In4Ga3P5Sb2 (R3m)

The starting structure is that of InP (Fm-3m), with 2/7 of the P replaced by Sb and 3/7 of the In replaced by Ga in one ordered arrangement.

r2SCAN: meta-GGA DFT (VASP), gave the structure
PBEsol: plane-wave DFT (VASP), relaxed for itself
PET-OMat-S: machine-learned potential, relaxed for itself

Computing times, on virtual CPUs of a shared Intel Xeon server
Method | k-points | One run
r2SCAN (VASP) | 9×9×9 | 13 min on 16 CPUs
PBEsol (VASP) | 9×9×9 | 4.2 min on 12 CPUs
PET-OMat-S | n/a | under 1 s on 1 CPU
One run is the wall time to compute the 14-atom cell from scratch, at fixed geometry with those k-points, plus any analysis of its bands, orbitals and charges, which differs between methods.

A machine-learned potential finds that this structure, once disturbed, distorts and gains at least 62 meV per atom. The formation energy's elemental references include orthorhombic P. The density of states is a broadened average over interpolated bands, and can be 20% or more from the value at the Fermi level itself.

The crystal is trigonal (R3m). Its primitive cell in POSCAR format:
In4Ga3P5Sb2
1.0
-3.8118 0 0
1.9059 -3.3011 0
1.9059 1.1004 23.4518
P Ga In Sb
5 3 4 2
Direct
0.8495 0.9247 0.7742
0.4355 0.2177 0.6532
0.0076 0.5038 0.5114
0.1312 0.0656 0.1968
0.7133 0.3566 0.0699
0.0135 0.0068 0.0203
0.1401 0.5701 0.7102
0.4263 0.7132 0.1395
0.5586 0.2793 0.8378
0.723 0.8615 0.5845
0.2999 0.1499 0.4498
0.8426 0.4213 0.2639
0.2881 0.6441 0.9322
0.5708 0.7854 0.3561

Property | r2SCAN | PBEsol | PET-OMat-S
Formation energy (eV/atom) | −0.036 | −0.024 | 0.011
Volume per atom (Å³) | 21.08 | 20.60 | 21.58
Density of states within 0.4 eV of E_F (states/eV per atom) | 0.36 | 0.40 | n/a

It has no band gap in r2SCAN.

At 0 K, PET-OMat-S finds it unstable, with imaginary vibration at the zone centre (down to 27i cm⁻¹).